Relaxed structures: Zn6S5Se

A uniaxial stress strained Zn6S5Se along [110]. Positive strain is tensile. Indices refer to the conventional cell of the ordered crystal (P-4m2). On the cubic axes of the simpler crystal in which S and Se aren't told apart, [110] is of the type <100>. The atoms and the rest of the lattice relaxed, so that the only stress is the imposed one.

Zn6S5Se (P-4m2), +1.5% uniaxial strain along [110], relaxed in PBEsol:
{"group": "C222", "cell": {"a": 5.375, "b": 5.486, "c": 16.101}, "sites": [["S", "2b", 0, 0.5, 0], ["S", "4i", 0, 0, 0.1635], ["S", "4j", 0, 0.5, 0.3272], ["Se", "2d", 0, 0, 0.5], ["Zn", "4k", 0.25, 0.25, 0.0818], ["Zn", "4k", 0.25, 0.25, 0.409], ["Zn", "4k", 0.25, 0.25, 0.7547]]}

Zn6S5Se (P-4m2), +3% uniaxial strain along [110], relaxed in PBEsol:
{"group": "C222", "cell": {"a": 5.346, "b": 5.567, "c": 16.013}, "sites": [["S", "2b", 0, 0.5, 0], ["S", "4i", 0, 0, 0.1635], ["S", "4j", 0, 0.5, 0.3271], ["Se", "2d", 0, 0, 0.5], ["Zn", "4k", 0.25, 0.25, 0.0817], ["Zn", "4k", 0.25, 0.25, 0.4089], ["Zn", "4k", 0.25, 0.25, 0.7548]]}

Zn6S5Se (P-4m2), +4.5% uniaxial strain along [110], relaxed in PBEsol:
{"group": "C222", "cell": {"a": 5.318, "b": 5.648, "c": 15.928}, "sites": [["S", "2b", 0, 0.5, 0], ["S", "4i", 0, 0, 0.1635], ["S", "4j", 0, 0.5, 0.3271], ["Se", "2d", 0, 0, 0.5], ["Zn", "4k", 0.25, 0.25, 0.0817], ["Zn", "4k", 0.25, 0.25, 0.4089], ["Zn", "4k", 0.25, 0.25, 0.7548]]}

Zn6S5Se (P-4m2), +4.5% uniaxial strain along [110], other dimensions held, relaxed in PBEsol:
{"group": "C222", "cell": {"a": 5.405, "b": 5.648, "c": 16.191}, "sites": [["S", "2b", 0, 0.5, 0], ["S", "4i", 0, 0, 0.1635], ["S", "4j", 0, 0.5, 0.3271], ["Se", "2d", 0, 0, 0.5], ["Zn", "4k", 0.25, 0.25, 0.0818], ["Zn", "4k", 0.25, 0.25, 0.409], ["Zn", "4k", 0.25, 0.25, 0.7548]]}
